Relaxed structures: MnIrCoAl

A uniaxial stress strained MnIrCoAl along [001]. Positive strain is tensile. The atoms and the rest of the lattice relaxed, so that the only stress is the imposed one.

MnIrCoAl (P4/nmm), spin-polarized, relaxed in rVV10 (our DFT code):
{"group": "P4/nmm", "origin": 2, "cell": {"a": 4.213, "c": 5.909}, "sites": [["Al", "2b", 0.25, 0.75, 0.5], ["Co", "2c", 0.25, 0.25, 0.2458], ["Ir", "2c", 0.25, 0.25, 0.7502], ["Mn", "2a", 0.25, 0.75, 0]]}

MnIrCoAl (P4/nmm), +0.8% uniaxial strain along [001], spin-polarized, relaxed in PBEsol (VASP) (doubtful):
{"group": "P4/nmm", "origin": 2, "cell": {"a": 4.132, "c": 5.865}, "sites": [["Al", "2b", 0.25, 0.75, 0.5], ["Co", "2c", 0.25, 0.25, 0.2434], ["Ir", "2c", 0.25, 0.25, 0.7515], ["Mn", "2a", 0.25, 0.75, 0]]}

MnIrCoAl (P4/nmm), +0.8% uniaxial strain along [001], spin-polarized, relaxed in rVV10 (our DFT code):
{"group": "P4/nmm", "origin": 2, "cell": {"a": 4.201, "c": 5.956}, "sites": [["Al", "2b", 0.25, 0.75, 0.5], ["Co", "2c", 0.25, 0.25, 0.2456], ["Ir", "2c", 0.25, 0.25, 0.7501], ["Mn", "2a", 0.25, 0.75, 0]]}

MnIrCoAl (P4/nmm), +0.8% uniaxial strain along [001], spin-polarized, relaxed in r2SCAN (our DFT code):
{"group": "P4/nmm", "origin": 2, "cell": {"a": 4.169, "c": 5.952}, "sites": [["Al", "2b", 0.25, 0.75, 0.5], ["Co", "2c", 0.25, 0.25, 0.2519], ["Ir", "2c", 0.25, 0.25, 0.7455], ["Mn", "2a", 0.25, 0.75, 0]]}

MnIrCoAl (P4/nmm), +1.6% uniaxial strain along [001], spin-polarized, relaxed in PBEsol (VASP) (doubtful):
{"group": "P4/nmm", "origin": 2, "cell": {"a": 4.12, "c": 5.911}, "sites": [["Al", "2b", 0.25, 0.75, 0.5], ["Co", "2c", 0.25, 0.25, 0.2431], ["Ir", "2c", 0.25, 0.25, 0.7515], ["Mn", "2a", 0.25, 0.75, 0]]}

MnIrCoAl (P4/nmm), +1.6% uniaxial strain along [001], spin-polarized, relaxed in rVV10 (our DFT code):
{"group": "P4/nmm", "origin": 2, "cell": {"a": 4.188, "c": 6.003}, "sites": [["Al", "2b", 0.25, 0.75, 0.5], ["Co", "2c", 0.25, 0.25, 0.2454], ["Ir", "2c", 0.25, 0.25, 0.75], ["Mn", "2a", 0.25, 0.75, 0]]}

MnIrCoAl (P4/nmm), +1.6% uniaxial strain along [001], spin-polarized, relaxed in r2SCAN (our DFT code):
{"group": "P4/nmm", "origin": 2, "cell": {"a": 4.157, "c": 5.999}, "sites": [["Al", "2b", 0.25, 0.75, 0.5], ["Co", "2c", 0.25, 0.25, 0.252], ["Ir", "2c", 0.25, 0.25, 0.7453], ["Mn", "2a", 0.25, 0.75, 0]]}

MnIrCoAl (P4/nmm), +2.4% uniaxial strain along [001], spin-polarized, relaxed in PBEsol (VASP) (doubtful):
{"group": "P4/nmm", "origin": 2, "cell": {"a": 4.107, "c": 5.958}, "sites": [["Al", "2b", 0.25, 0.75, 0.5], ["Co", "2c", 0.25, 0.25, 0.2428], ["Ir", "2c", 0.25, 0.25, 0.7515], ["Mn", "2a", 0.25, 0.75, 0]]}

MnIrCoAl (P4/nmm), +2.4% uniaxial strain along [001], spin-polarized, relaxed in rVV10 (our DFT code):
{"group": "P4/nmm", "origin": 2, "cell": {"a": 4.176, "c": 6.05}, "sites": [["Al", "2b", 0.25, 0.75, 0.5], ["Co", "2c", 0.25, 0.25, 0.2452], ["Ir", "2c", 0.25, 0.25, 0.75], ["Mn", "2a", 0.25, 0.75, 0]]}

MnIrCoAl (P4/nmm), +2.4% uniaxial strain along [001], spin-polarized, relaxed in r2SCAN (our DFT code):
{"group": "P4/nmm", "origin": 2, "cell": {"a": 4.146, "c": 6.046}, "sites": [["Al", "2b", 0.25, 0.75, 0.5], ["Co", "2c", 0.25, 0.25, 0.252], ["Ir", "2c", 0.25, 0.25, 0.7451], ["Mn", "2a", 0.25, 0.75, 0]]}

MnIrCoAl (P4/nmm), +2.4% uniaxial strain along [001], other dimensions held, spin-polarized, relaxed in PBEsol (VASP) (doubtful):
{"group": "P4/nmm", "origin": 2, "cell": {"a": 4.144, "c": 5.958}, "sites": [["Al", "2b", 0.25, 0.75, 0.5], ["Co", "2c", 0.25, 0.25, 0.2428], ["Ir", "2c", 0.25, 0.25, 0.7515], ["Mn", "2a", 0.25, 0.75, 0]]}

MnIrCoAl (P4/nmm), +2.4% uniaxial strain along [001], other dimensions held, spin-polarized, relaxed in rVV10 (our DFT code):
{"group": "P4/nmm", "origin": 2, "cell": {"a": 4.213, "c": 6.05}, "sites": [["Al", "2b", 0.25, 0.75, 0.5], ["Co", "2c", 0.25, 0.25, 0.2452], ["Ir", "2c", 0.25, 0.25, 0.75], ["Mn", "2a", 0.25, 0.75, 0]]}

MnIrCoAl (P4/nmm), +2.4% uniaxial strain along [001], other dimensions held, spin-polarized, relaxed in r2SCAN (our DFT code):
{"group": "P4/nmm", "origin": 2, "cell": {"a": 4.18, "c": 6.046}, "sites": [["Al", "2b", 0.25, 0.75, 0.5], ["Co", "2c", 0.25, 0.25, 0.2526], ["Ir", "2c", 0.25, 0.25, 0.7444], ["Mn", "2a", 0.25, 0.75, 0]]}
